Relaxed structures: In2Ga3P4As

One point defect at a time was put into In2Ga3P4As: P vacancy (next to 2 Ga and 2 In); Ga vacancy (site 2 of 3); In vacancy (next to 4 P). The perfect cell has 30 atoms. Its lattice was held, and the atoms relaxed.

In2Ga3P4As (Cm), relaxed in r2SCAN:
{"group": "Cm", "cell": {"a": 13.287, "b": 3.998, "c": 9.845, "beta": 119.29}, "sites": [["As", "2a", 0.0859, 0.5, 0.633], ["Ga", "2a", 0.0979, 0.5, 0.393], ["Ga", "2a", 0.3078, 0.5, 0.2145], ["Ga", "2a", 0.3879, 0, 0.5871], ["In", "2a", 0.0053, 0, 0.0019], ["In", "2a", 0.2017, 0, 0.806], ["P", "2a", 0.0007, 0, 0.2583], ["P", "2a", 0.2175, 0, 0.0743], ["P", "2a", 0.2937, 0.5, 0.447], ["P", "2a", 0.4017, 0, 0.8349]]}

A neutral P vacancy (next to 2 Ga and 2 In) in In2Ga3P4As (Cm), 30-atom cell, relaxed in r2SCAN:
29
Lattice="6.6436 -5.9974 0.0057 6.6436 5.9974 0.0057 -4.8244 0 8.582" pbc="T T T"
In 6.621 -1.989 0.023
In 6.621 1.989 0.023
P 7.089 -4.061 1.395
P 7.37 0 1.396
In 9.986 0 1.419
P 7.089 4.061 1.395
In 2.973 -1.98 1.684
In 2.973 1.98 1.684
As 3.712 -4.022 3.128
As 3.787 0 3.146
As 3.712 4.022 3.128
Ga 6.119 -3.993 3.543
Ga 6.236 0 3.517
Ga 6.119 3.993 3.543
P 6.741 -1.997 4.765
P 0.046 0 4.772
P 6.741 1.997 4.765
Ga 2.436 -4.03 5.222
Ga 2.437 0 5.213
Ga 2.436 4.03 5.222
P 3.098 -1.992 6.386
P 3.098 1.992 6.386
P 9.57 0 6.493
Ga 5.446 -2.102 6.756
Ga -1.305 0 6.784
Ga 5.446 2.102 6.756
P -0.69 -1.963 7.992
P -0.69 1.963 7.992
In 7.874 0 8.58

A neutral P vacancy (next to 2 Ga and 2 In) in In2Ga3P4As (Cm), 30-atom cell, relaxed in PBEsol:
29
Lattice="6.6223 -5.9808 0.0044 6.6223 5.9808 0.0044 -4.8106 0 8.5493" pbc="T T T"
In 6.595 -1.982 0.022
In 6.595 1.982 0.022
In 9.962 0 1.343
P 7.063 -4.05 1.39
P 7.356 0 1.384
P 7.063 4.05 1.39
In 2.963 -1.972 1.678
In 2.963 1.972 1.678
As 3.69 -4.03 3.096
As 3.78 0 3.139
As 3.69 4.03 3.096
Ga 6.09 -3.978 3.534
Ga 6.229 0 3.504
Ga 6.09 3.978 3.534
P 6.715 -1.99 4.755
P 0.04 0 4.752
P 6.715 1.99 4.755
Ga 2.428 -4.016 5.199
Ga 2.421 0 5.199
Ga 2.428 4.016 5.199
P 3.085 -1.986 6.364
P 3.085 1.986 6.364
P 9.539 0 6.464
Ga 5.432 -2.062 6.758
Ga -1.302 0 6.757
Ga 5.432 2.062 6.758
P -0.691 -1.961 7.964
P -0.691 1.961 7.964
In 7.873 0 8.538

A neutral Ga vacancy (site 2 of 3) in In2Ga3P4As (Cm), 30-atom cell, relaxed in r2SCAN:
29
Lattice="6.6436 -5.9974 0.0057 6.6436 5.9974 0.0057 -4.8244 0 8.582" pbc="T T T"
P 7.157 -4.005 1.437
P 7.157 0.006 1.437
P 7.128 3.998 1.403
In 9.694 0.024 1.571
In 3.05 1.975 1.566
In 3.007 -1.999 1.664
As 3.73 3.998 3.114
As 3.747 -4.001 3.18
As 3.747 0.002 3.18
Ga 6.175 -3.964 3.603
Ga 6.175 -0.034 3.603
Ga 6.149 3.998 3.552
P 6.715 -1.999 4.829
P 0.079 -0.011 4.765
P 6.723 2.011 4.771
Ga 2.386 3.998 5.193
Ga 2.44 -3.963 5.274
Ga 2.44 -0.035 5.274
P 3.154 -1.999 6.436
P 3.06 2.013 6.369
P 3.06 5.984 6.369
Ga -1.224 0.021 6.789
Ga 5.419 1.978 6.795
P 5.873 -0.069 7.841
P -0.771 2.069 7.835
P -0.712 -1.999 7.967
In 8.316 0.004 8.545
In 1.673 1.995 8.539
In 1.778 -1.999 8.568

A neutral Ga vacancy (site 2 of 3) in In2Ga3P4As (Cm), 30-atom cell, relaxed in PBEsol:
29
Lattice="6.6223 -5.9808 0.0044 6.6223 5.9808 0.0044 -4.8106 0 8.5493" pbc="T T T"
P 7.131 -3.992 1.426
P 7.131 0.005 1.426
P 7.098 3.987 1.394
In 9.665 0.023 1.525
In 3.043 1.97 1.521
In 2.996 -1.994 1.654
As 3.699 3.987 3.1
As 3.738 -4.004 3.167
As 3.738 0.017 3.167
Ga 6.122 3.987 3.543
Ga 6.167 -3.943 3.601
Ga 6.167 -0.044 3.601
P 0.084 -0.013 4.754
P 6.706 2.007 4.759
P 6.644 -1.994 4.884
Ga 2.352 3.987 5.184
Ga 2.439 -3.939 5.27
Ga 2.439 -0.048 5.27
P 3.243 -1.994 6.426
P 3.048 2.007 6.351
P 3.048 5.968 6.351
Ga -1.215 0.038 6.779
Ga 5.407 1.956 6.784
P 5.829 -0.149 7.75
P -0.793 2.143 7.745
P -0.701 -1.994 7.935
In 1.789 -1.994 8.509
In 8.264 0.006 8.509
In 1.641 1.988 8.504

A neutral In vacancy (next to 4 P) in In2Ga3P4As (Cm), 30-atom cell, relaxed in r2SCAN:
29
Lattice="6.6436 -5.9974 0.0057 6.6436 5.9974 0.0057 -4.8244 0 8.582" pbc="T T T"
In 6.589 -2.109 0.034
In 6.589 2.109 0.034
P 7.065 -4.257 1.327
P 7.065 4.257 1.327
P 7.191 0 1.397
In 9.746 0 1.585
In 2.905 -1.982 1.651
In 2.905 1.982 1.651
As 3.72 -4.005 3.164
As 3.75 0 3.156
As 3.72 4.005 3.164
Ga 6.175 -4.006 3.49
Ga 6.19 0 3.54
Ga 6.175 4.006 3.49
P 6.729 -2.012 4.746
P 6.729 2.012 4.746
P 0.056 0 4.755
Ga 2.414 0 5.233
Ga 2.418 -4.036 5.267
Ga 2.418 4.036 5.267
P 3.067 -2 6.395
P 3.067 2 6.395
P 9.643 0 6.468
Ga 5.445 -1.966 6.781
Ga -1.287 0 6.762
Ga 5.445 1.966 6.781
P 6.127 0 7.937
P -0.715 -2.005 7.968
P -0.715 2.005 7.968

A neutral In vacancy (next to 4 P) in In2Ga3P4As (Cm), 30-atom cell, relaxed in PBEsol:
29
Lattice="6.6223 -5.9808 0.0044 6.6223 5.9808 0.0044 -4.8106 0 8.5493" pbc="T T T"
In 6.578 -2.123 0.046
In 6.578 2.123 0.046
P 7.011 -4.338 1.269
P 7.011 4.338 1.269
P 7.171 0 1.379
In 9.719 0 1.548
In 2.864 -1.983 1.641
In 2.864 1.983 1.641
As 3.703 -3.998 3.147
As 3.731 0 3.142
As 3.703 3.998 3.147
Ga 6.163 -4 3.451
Ga 6.178 0 3.524
Ga 6.163 4 3.451
P 6.712 -2.015 4.718
P 0.038 0 4.738
P 6.712 2.015 4.718
Ga 2.395 0 5.22
Ga 2.417 -4.04 5.264
Ga 2.417 4.04 5.264
P 3.062 -1.995 6.378
P 3.062 1.995 6.378
P 9.574 0 6.523
Ga 5.439 -1.952 6.757
Ga -1.296 0 6.75
Ga 5.439 1.952 6.757
P -0.712 -2.004 7.947
P 6.192 0 7.911
P -0.712 2.004 7.947
